Relaxed structures: WSi2

The amount of As in WSi2 was varied, by putting it in place of one Si atom in cells of 27 and 9 atoms. In each cell the atoms and the lattice relaxed.

WSi2 (P6222), relaxed in GAM (VASP):
{"group": "P6_222", "cell": {"a": 4.494, "c": 6.53}, "sites": [["Si", "6i", 0.1628, 0.3256, 0], ["W", "3c", 0, 0.5, "2/3"]]}

WSi2 (P6222), relaxed in MS2 (GPAW):
{"group": "P6_222", "cell": {"a": 4.583, "c": 6.603}, "sites": [["Si", "6i", 0.1635, 0.3271, 0], ["W", "3c", 0, 0.5, "2/3"]]}

As substituting for Si in WSi2 (P6222), 5.56% As, relaxed in r2SCAN (our DFT code):
27
Lattice="-6.8901 3.9782 0.0067 -6.8901 -3.9782 0.0067 -2.3031 -3.9782 6.6502" pbc="T T T"
As -6.89 -2.69 0.007
Si -4.557 -1.274 0.013
W -6.89 0.016 0.007
W -2.313 -0.004 0.003
Si -9.192 1.302 0.009
Si -4.589 1.302 0.004
Si -6.89 2.622 0.007
W -10.333 -1.98 2.229
W -5.736 -1.98 2.232
Si -8.066 -0.659 2.217
Si -12.655 -0.646 2.228
Si -3.471 -0.647 2.229
Si -10.304 0.652 2.232
Si -5.713 0.656 2.218
W -8.036 1.99 2.217
Si -8.05 -3.35 2.283
Si -8.017 -4.638 4.447
Si -10.37 -3.322 4.446
Si -5.779 -3.326 4.431
W -12.641 -1.98 4.441
W -8.047 -1.988 4.447
W -3.457 -1.98 4.424
Si -10.319 -0.646 4.443
Si -5.723 -0.647 4.428
Si -8.033 0.628 4.38
Si -11.527 -5.252 6.65
W -13.771 -3.982 6.66

As substituting for Si in WSi2 (P6222), 5.56% As, relaxed in PBEsol (our DFT code):
27
Lattice="-6.8817 3.9736 0.0069 -6.8817 -3.9736 0.0069 -2.3005 -3.9736 6.6445" pbc="T T T"
As -6.882 -2.682 0.007
Si -4.555 -1.278 0.013
W -6.882 0.012 0.007
W -2.309 -0.003 0.004
Si -9.18 1.301 0.009
Si -4.584 1.301 0.005
Si -6.882 2.622 0.007
W -10.321 -1.978 2.227
W -5.73 -1.978 2.233
Si -8.054 -0.661 2.215
Si -12.638 -0.646 2.225
Si -3.465 -0.646 2.226
Si -10.293 0.652 2.229
Si -5.708 0.657 2.217
W -8.026 1.987 2.214
Si -8.039 -3.343 2.278
Si -8.01 -4.635 4.443
Si -10.356 -3.317 4.441
Si -5.771 -3.322 4.429
W -12.625 -1.978 4.438
W -8.038 -1.987 4.445
W -3.453 -1.978 4.418
Si -10.308 -0.646 4.44
Si -5.717 -0.646 4.425
Si -8.025 0.63 4.38
Si -11.509 -5.251 6.645
W -13.755 -3.976 6.654

As substituting for Si in WSi2 (P6222), 5.56% As, relaxed in GAM (VASP):
27
Lattice="-6.7555 3.9027 0.0093 -6.7555 -3.9027 0.0093 -2.2607 -3.9027 6.5633" pbc="T T T"
As -6.755 -2.647 0.009
Si -4.474 -1.249 0.016
W -6.755 0.006 0.009
W -2.257 0 0.007
Si -9.01 1.269 0.012
Si -4.5 1.269 0.006
Si -6.755 2.586 0.009
Si -7.878 -3.283 2.248
W -10.134 -1.944 2.201
W -5.627 -1.945 2.201
Si -12.413 -0.63 2.206
Si -7.913 -0.643 2.189
Si -3.407 -0.63 2.198
Si -10.1 0.637 2.202
Si -5.6 0.64 2.193
W -7.881 1.952 2.191
Si -7.894 0.62 4.333
Si -7.859 -4.546 4.393
Si -10.172 -3.263 4.389
Si -5.672 -3.265 4.38
W -7.89 -1.95 4.391
W -12.394 -1.944 4.39
W -3.389 -1.945 4.371
Si -10.114 -0.63 4.385
Si -5.61 -0.63 4.374
Si -11.297 -5.152 6.566
W -13.514 -3.903 6.575

As substituting for Si in WSi2 (P6222), 5.56% As, relaxed in HSE06 (our DFT code):
27
Lattice="-6.888 3.9753 0.007 -6.888 -3.9753 0.007 -2.3028 -3.9753 6.6279" pbc="T T T"
As -6.888 -2.687 0.007
Si -4.559 -1.273 0.011
W -6.888 0.015 0.007
W -2.311 -0.003 0.005
Si -9.19 1.297 0.009
Si -4.586 1.297 0.005
Si -6.888 2.626 0.007
W -10.331 -1.976 2.222
W -5.735 -1.978 2.223
Si -8.065 -0.659 2.211
Si -12.653 -0.643 2.219
Si -3.47 -0.646 2.222
Si -10.299 0.649 2.228
Si -5.712 0.655 2.212
W -8.033 1.986 2.209
Si -8.044 -3.349 2.273
Si -8.013 -4.634 4.431
Si -10.367 -3.32 4.43
Si -5.779 -3.326 4.414
W -12.636 -1.976 4.427
W -8.046 -1.989 4.433
W -3.455 -1.978 4.412
Si -10.314 -0.643 4.43
Si -5.721 -0.646 4.413
Si -8.035 0.626 4.369
Si -11.52 -5.248 6.631
W -13.768 -3.978 6.637

As substituting for Si in WSi2 (P6222), 16.7% As, relaxed in r2SCAN (our DFT code):
9
Lattice="4.619 0 -0.0126 -2.3095 3.9983 0.0063 -0.0184 0 6.7367" pbc="T T T"
W 2.309 0.002 -0.006
As 0 1.294 0
Si 2.309 2.687 -0.006
Si 3.473 0.639 2.303
W 1.171 2.023 2.254
Si -1.19 3.343 2.251
Si 1.127 0.639 4.421
W 3.43 2.023 4.471
Si 1.172 3.343 4.486

As substituting for Si in WSi2 (P6222), 16.7% As, relaxed in PBEsol (our DFT code):
9
Lattice="4.611 0 -0.0137 -2.3055 3.9917 0.0068 -0.02 0 6.727" pbc="T T T"
W 2.305 0.001 -0.007
As 0 1.295 0
Si 2.305 2.68 -0.007
Si -1.186 3.337 2.246
Si 3.469 0.641 2.293
W 1.167 2.018 2.251
Si 1.122 0.641 4.42
W 3.424 2.018 4.463
Si 1.166 3.337 4.481

As substituting for Si in WSi2 (P6222), 16.7% As, relaxed in GAM (VASP):
9
Lattice="4.519 0 -0.0226 -2.2595 3.9214 0.0113 -0.0329 0 6.634" pbc="T T T"
W 2.26 0.002 -0.011
As 0 1.257 0
Si 2.26 2.636 -0.011
Si 3.406 0.631 2.247
W 1.137 1.979 2.208
Si -1.164 3.286 2.219
Si 1.08 0.631 4.364
W 3.349 1.979 4.404
Si 1.131 3.286 4.415

As substituting for Si in WSi2 (P6222), 16.7% As, relaxed in MS2 (GPAW):
9
Lattice="4.614 0 -0.0163 -2.307 3.9963 0.0081 -0.0238 0 6.7262" pbc="T T T"
W 2.307 0.002 -0.008
As 0 1.299 0
Si 2.307 2.684 -0.008
W 1.165 2.019 2.248
Si -1.19 3.341 2.245
Si 3.471 0.64 2.293
Si 1.119 0.64 4.417
W 3.425 2.019 4.462
Si 1.166 3.341 4.481
